Sc3CoPt2 (P4/mmm)

Sc3CoPt2 was modelled from Sc3CoPd2 (P4/mmm) by replacing Pd by Pt.

The geometry is from PBEsol (our DFT code, 420 eV cutoff) under symmetry constraints. Single-point runs followed with LDA+SOC (VASP). Values from the hybrid HSE06 (our DFT code) and the machine-learned potential SevenNet-0 follow a separate relaxation.

Computing times, on virtual CPUs of a shared AMD EPYC server
Method | k-points | One run
PBEsol (our DFT code) | 12×12×4 | 53 s on 1 CPU
LDA+SOC (VASP) | 12×12×4 | not given
r2SCAN (our DFT code) | 12×12×4 | 48 s on 1 CPU
TASK (VASP) | 12×12×4 | not given
HSE06 (our DFT code) | 10×10×3 | 41 s on 8 CPUs
SevenNet-0 | n/a | under 1 s on 1 CPU
PBEsol+DMFT (w2dynamics) | 14×14×4 | not given
One run is the wall time to compute the 6-atom cell from scratch, at fixed geometry with those k-points, plus any analysis of its bands, orbitals and charges, which differs between methods. DMFT's k-points and times are for primitive cells, which can have fewer atoms, and one run covers its bands and all the iterations of its loop.

PBEsol: This metal's shear constants change too much with the k-mesh or smearing to give. HSE06 tends to make a metal's bands too wide and its moments too large, so a GGA is often nearer to measurement. The density of states is a broadened average over interpolated bands, and can be 20% or more from the value at the Fermi level itself. Bulk Sc3CoPt2 was computed with parallel spins. At its relaxed geometry under PBEsol, one antiparallel start ends within 15 meV per magnetic atom, so the true order is left open.

Formation energy (eV/atom): PBEsol gives −0.921, HSE06 gives −1.137, SevenNet-0 gives −0.979
Spin moment per atom (μB): PBEsol gives 0.09, HSE06 gives 0.17, LDA+SOC gives 0.00
Volume per atom (Å³): PBEsol gives 16.44, HSE06 gives 17.28, SevenNet-0 gives 17.19
Bulk modulus (GPa): PBEsol gives 142, SevenNet-0 gives 121
Density of states at E_F (states/eV per atom): PBEsol gives 0.51, HSE06 gives 0.35, LDA+SOC gives 0.66
Highest phonon at Γ (cm⁻¹): PBEsol gives 288, HSE06 gives 270, SevenNet-0 gives 171

It has no band gap in PBEsol. It has none in HSE06 either. Dynamical mean-field theory (PBEsol+DMFT in w2dynamics; U = 7.3 eV and J = 0.88 eV on Co d) describes the paramagnet at 600 K. Such results depend on U and J. The paramagnet is a Fermi liquid. It has a mass enhancement of 1.3 and no large unscreened d moment.

At 0 K, PBEsol finds no imaginary vibration at the zone centre, though SevenNet-0 finds it unstable, with imaginary vibration in a supercell of 24 atoms (down to 27i cm⁻¹).

The crystal is tetragonal, P4/mmm (No. 123), with a = 3.176 Å, c = 9.784 Å. Its sites are Sc 1a (0, 0, 0), 2g (0, 0, 0.346); Co 1d (1/2, 1/2, 1/2); Pt 2h (1/2, 1/2, 0.171).